Relaxed structures: LiMnF4

Films of LiMnF4 were cut with (001), (010) or (110) faces. Each has the bulk's composition, and bare surfaces. The in-plane lattice was held at the bulk's, and all atoms relaxed.

The (001) surface of LiMnF4 (P21/c), 13.1 Å film, spin-polarized, relaxed in HSE06:
30
Lattice="5.4441 0 0 0 4.6605 0 0 0 24.9845" pbc="T T F"
F 2.627 3.402 6.521
F 0.078 3.797 6.564
Li 4.143 2.615 7.314
Mn 1.517 4.617 7.262
F 2.964 0.872 7.924
F 0.422 1.319 7.926
F 4.406 3.192 9.153
F 1.53 3.656 9.174
Li 3.127 0.047 9.858
Mn 0.409 2.324 9.851
F 4.736 1.016 10.568
F 1.847 1.491 10.594
F 0.381 3.337 11.781
F 3.27 3.835 11.756
Mn 4.716 0 12.492
Li 1.994 2.33 12.492
F 0.717 0.826 13.228
F 3.606 1.324 13.203
F 2.141 3.169 14.39
F 4.696 3.644 14.417
Mn 3.579 2.336 15.133
Li 0.861 4.614 15.126
F 2.458 1.004 15.81
F 5.027 1.468 15.831
F 3.566 3.342 17.059
F 1.024 3.788 17.061
Mn 2.471 0.043 17.722
Li 5.289 2.045 17.67
F 3.91 0.863 18.421
F 1.361 1.258 18.463

The (001) surface of LiMnF4 (P21/c), 13.1 Å film, spin-polarized, relaxed in PBEsol:
30
Lattice="5.419 0 0 0 4.6418 0 0 0 24.9845" pbc="T T F"
F 2.608 3.384 6.538
F 0.063 3.784 6.582
Li 4.118 2.56 7.344
Mn 1.503 4.6 7.275
F 2.953 0.876 7.937
F 0.405 1.317 7.943
F 4.37 3.181 9.172
F 1.524 3.645 9.174
Li 3.114 0.041 9.865
Mn 0.41 2.315 9.861
F 4.719 1.009 10.588
F 1.857 1.485 10.6
F 0.381 3.323 11.774
F 3.242 3.816 11.758
Mn 4.694 0 12.492
Li 1.985 2.321 12.492
F 0.728 0.826 13.226
F 3.588 1.319 13.21
F 2.113 3.157 14.384
F 4.67 3.632 14.396
Mn 3.56 2.327 15.124
Li 0.855 4.601 15.119
F 2.445 0.996 15.81
F 5.018 1.461 15.813
F 3.565 3.325 17.042
F 1.016 3.766 17.048
Li 5.271 2.082 17.641
Mn 2.466 0.042 17.709
F 3.906 0.857 18.402
F 1.361 1.258 18.447

The (001) surface of LiMnF4 (P21/c), 13.1 Å film, spin-polarized, relaxed in r2SCAN:
30
Lattice="5.396 0 0 0 4.621 0 0 0 24.9845" pbc="T T F"
F 2.604 3.345 6.551
F 0.056 3.771 6.599
Mn 1.51 4.581 7.282
Li 4.111 2.529 7.353
F 2.97 0.874 7.944
F 0.418 1.332 7.95
F 4.349 3.174 9.179
F 1.527 3.648 9.185
Li 3.108 0.035 9.871
Mn 0.414 2.306 9.867
F 4.698 0.989 10.587
F 1.863 1.469 10.601
F 0.387 3.293 11.779
F 3.22 3.787 11.762
Mn 4.674 0 12.492
Li 1.976 2.311 12.492
F 0.732 0.834 13.222
F 3.565 1.328 13.205
F 2.089 3.152 14.383
F 4.651 3.632 14.397
Mn 3.539 2.315 15.117
Li 0.845 4.586 15.114
F 2.425 0.973 15.799
F 5 1.447 15.806
F 3.534 3.289 17.035
F 0.983 3.747 17.041
Li 5.238 2.092 17.632
Mn 2.442 0.04 17.702
F 3.896 0.85 18.385
F 1.349 1.276 18.434

The (010) surface of LiMnF4 (P21/c), 11.6 Å film, spin-polarized, relaxed in HSE06:
30
Lattice="5.7423 0.0005 0 -2.1754 4.9906 0 0 0 24.3224" pbc="T T F"
F 1.751 1.051 6.431
F 3.112 3.4 6.463
Li -1.768 4.9 7.275
Mn 1.8 2.578 7.401
F 0.261 1.836 8.2
F 1.59 4.121 8.325
F 3.163 1.812 8.845
F -1.153 4.107 8.885
Mn -1.086 2.503 9.748
Li 2.912 0.017 9.812
F 4.699 0.918 10.641
F 0.364 3.213 10.698
F 3.241 3.233 11.238
F 1.842 0.911 11.266
Li 0 0 12.161
Mn 1.783 2.496 12.161
F 0.326 1.758 13.085
F 1.725 4.08 13.056
F 3.203 1.778 13.624
F -1.133 4.073 13.681
Li 0.655 4.974 14.511
Mn 4.653 2.488 14.574
F 4.72 0.884 15.437
F 0.404 3.179 15.477
F 1.976 0.87 15.997
F 3.305 3.155 16.122
Mn 1.767 2.413 16.922
Li 5.335 0.091 17.047
F 0.455 1.591 17.86
F 1.816 3.941 17.891

The (010) surface of LiMnF4 (P21/c), 11.6 Å film, spin-polarized, relaxed in PBEsol:
30
Lattice="5.7225 0 0 -2.1683 4.9663 0 0 0 24.3224" pbc="T T F"
F 1.73 1.03 6.454
F 3.115 3.355 6.468
Li -1.82 4.889 7.328
Mn 1.795 2.56 7.411
F 0.261 1.834 8.23
F 1.622 4.117 8.327
F 3.154 1.807 8.843
F -1.125 4.112 8.918
Li 2.887 0.015 9.812
Mn -1.08 2.489 9.762
F 4.674 0.892 10.644
F 0.375 3.179 10.717
F 3.234 3.2 11.226
F 1.821 0.883 11.281
Li 0 0 12.161
Mn 1.777 2.483 12.161
F 1.733 4.084 13.041
F 0.32 1.766 13.096
F 3.18 1.787 13.605
F -1.12 4.074 13.678
Li 0.667 4.952 14.51
Mn 4.635 2.477 14.56
F 4.679 0.854 15.405
F 0.4 3.159 15.479
F 1.932 0.849 15.995
F 3.293 3.133 16.093
Mn 1.759 2.406 16.912
Li 5.374 0.078 16.994
F 0.44 1.611 17.854
F 1.824 3.936 17.868

The (010) surface of LiMnF4 (P21/c), 11.6 Å film, spin-polarized, relaxed in r2SCAN:
30
Lattice="5.7118 0.0032 0 -2.1615 4.9441 0 0 0 24.3224" pbc="T T F"
F 1.735 0.999 6.482
F 3.134 3.324 6.49
Li -1.83 4.868 7.343
Mn 1.791 2.544 7.422
F 0.235 1.83 8.227
F 1.624 4.115 8.33
F 3.119 1.8 8.875
F -1.13 4.105 8.929
Li 2.875 0.016 9.812
Mn -1.08 2.479 9.772
F 4.671 0.883 10.652
F 0.399 3.173 10.706
F 3.257 3.193 11.244
F 1.821 0.872 11.281
Li 0 0 12.161
Mn 1.775 2.474 12.161
F 1.729 4.076 13.042
F 0.294 1.754 13.079
F 3.151 1.774 13.616
F -1.121 4.065 13.67
Li 0.675 4.931 14.51
Mn 4.631 2.468 14.55
F 4.68 0.842 15.393
F 0.431 3.148 15.448
F 1.927 0.833 15.992
F 3.315 3.118 16.095
Mn 1.759 2.403 16.9
Li 5.381 0.08 16.979
F 0.416 1.623 17.832
F 1.816 3.948 17.841

The (110) surface of LiMnF4 (P21/c), 8.5 Å film, spin-polarized, relaxed in HSE06:
30
Lattice="5.7423 0.0003 0 -2.1754 6.8284 0 0 0 20.7646" pbc="T T F"
F 2.254 6.405 5.997
F 3.202 2.011 6.749
F -0.306 5.092 6.903
Li 4.15 3.749 7.021
Mn 4.681 0.919 7.091
F -0.227 2.533 7.436
F 0.529 0.292 7.872
Li 1.453 2.083 8.187
F 1.218 6.781 8.482
Mn -0.293 5.612 8.621
F 3.953 4.458 8.842
F 1.186 4.106 9.092
F 2.575 2.154 9.761
F -0.323 6.159 10.336
Li 3.567 0.461 10.382
F -0.462 1.591 10.429
Mn 2.479 3.875 10.382
F 2.383 5.596 11.004
F 3.772 3.644 11.672
F 1.005 3.292 11.923
Mn -0.492 2.138 12.143
F 3.739 0.969 12.282
Li 3.505 5.667 12.577
F 0.862 0.629 12.893
F -0.558 5.217 13.328
Mn 2.452 0.003 13.674
Li 0.808 4.001 13.744
F -0.479 2.657 13.861
F 1.755 5.739 14.015
F 2.703 1.345 14.768

The (110) surface of LiMnF4 (P21/c), 8.5 Å film, spin-polarized, relaxed in PBEsol:
30
Lattice="5.7225 0 0 -2.1683 6.7979 0 0 0 20.7646" pbc="T T F"
F 2.214 6.381 6.009
F 3.167 2.022 6.791
F -0.285 5.064 6.913
Li 4.134 3.731 7.041
Mn 4.658 0.919 7.113
F -0.203 2.521 7.449
F 0.513 0.249 7.866
Li 1.513 2.031 8.135
F 1.194 6.757 8.481
Mn -0.294 5.582 8.636
F 3.94 4.436 8.857
F 1.171 4.109 9.1
F 2.567 2.134 9.755
F -0.334 6.141 10.348
Li 3.554 0.459 10.382
F -0.448 1.574 10.417
Mn 2.47 3.857 10.382
F 2.373 5.581 11.009
F 3.769 3.606 11.665
F 1 3.279 11.907
Mn -0.488 2.133 12.128
F 3.746 0.957 12.284
Li 3.427 5.684 12.63
F 0.873 0.668 12.899
F -0.579 5.194 13.316
Li 0.806 3.984 13.724
Mn 0.282 6.796 13.652
F -0.497 2.651 13.851
F 1.773 5.693 13.974
F 2.726 1.334 14.756

The (110) surface of LiMnF4 (P21/c), 8.5 Å film, spin-polarized, relaxed in r2SCAN:
30
Lattice="5.7118 0.0023 0 -2.1615 6.7674 0 0 0 20.7646" pbc="T T F"
F 2.256 6.268 6.116
F 3.127 1.968 6.815
F -0.328 5.082 6.921
Li 4.072 3.742 7.001
Mn 4.636 0.903 7.165
F -0.243 2.536 7.408
F 0.515 0.3 7.968
Li 1.427 2.089 8.213
F 1.21 6.701 8.537
Mn -0.313 5.549 8.659
F 3.895 4.396 8.846
F 1.149 4.041 9.093
F 2.559 2.104 9.792
Li 3.548 0.458 10.382
F -0.437 1.626 10.371
Mn 2.467 3.842 10.382
F -0.34 6.055 10.394
F 2.375 5.579 10.973
F 3.785 3.642 11.672
F 1.039 3.288 11.919
Mn -0.465 2.132 12.106
F 3.724 0.982 12.228
Li 3.507 5.594 12.551
F 0.869 0.614 12.797
F -0.535 5.145 13.357
Mn 2.46 0.013 13.6
F -0.45 2.599 13.843
Li 0.862 3.941 13.763
F 1.807 5.715 13.949
F 2.678 1.415 14.648
